Relaxed structures: BaZn2Ga2

Films of BaZn2Ga2 with (100) faces were cut to different thicknesses. Each has the bulk's composition, and bare surfaces. The in-plane lattice was held at the bulk's, and all atoms relaxed.

The (100) surface of BaZn2Ga2 (P4/nmm), 4.5 Å film, relaxed in PBE (GPAW):
10
Lattice="4.5165 0 0 0 11.1206 0 0 0 15.2551" pbc="T T F"
Ba 0 8.153 6.217
Ga 2.258 5.563 6.424
Zn 0 4.207 6.647
Zn 2.258 0.286 6.832
Ga 0 1.651 6.761
Zn 0 10.834 8.423
Ga 2.258 9.469 8.494
Zn 2.258 6.914 8.608
Ga 0 5.558 8.831
Ba 2.258 2.968 9.038

The (100) surface of BaZn2Ga2 (P4/nmm), 6.8 Å film, relaxed in PBE (GPAW):
15
Lattice="4.5165 0 0 0 11.1206 0 0 0 17.5102" pbc="T T F"
Ga 2.258 5.566 6.411
Ba 0 8.268 6.365
Zn 0 4.19 6.455
Ga 0 1.48 6.644
Zn 2.258 0.104 6.891
Ba 2.258 2.935 8.755
Ga 0 5.618 8.755
Zn 2.258 6.898 8.755
Ga 2.258 9.419 8.755
Zn 0 10.965 8.755
Zn 2.258 0.104 10.619
Ga 0 1.48 10.866
Zn 0 4.19 11.056
Ga 2.258 5.566 11.099
Ba 0 8.268 11.146

The (100) surface of BaZn2Ga2 (P4/nmm), 9.0 Å film, relaxed in PBE (GPAW):
20
Lattice="4.5165 0 0 0 11.1206 0 0 0 19.7654" pbc="T T F"
Ba 0 8.349 6.397
Ga 0 1.288 6.484
Zn 0 4.083 6.465
Ga 2.258 5.571 6.514
Zn 2.258 0.031 6.604
Ba 2.258 2.784 8.669
Ga 0 5.589 8.714
Zn 2.258 6.978 8.749
Ga 2.258 9.623 8.695
Zn 0 11.062 8.89
Zn 2.258 0.059 10.876
Zn 0 4.143 11.016
Ga 0 1.497 11.07
Ga 2.258 5.532 11.052
Ba 0 8.336 11.096
Zn 0 11.09 13.162
Ga 0 5.549 13.252
Zn 2.258 7.038 13.301
Ga 2.258 9.833 13.281
Ba 2.258 2.771 13.368
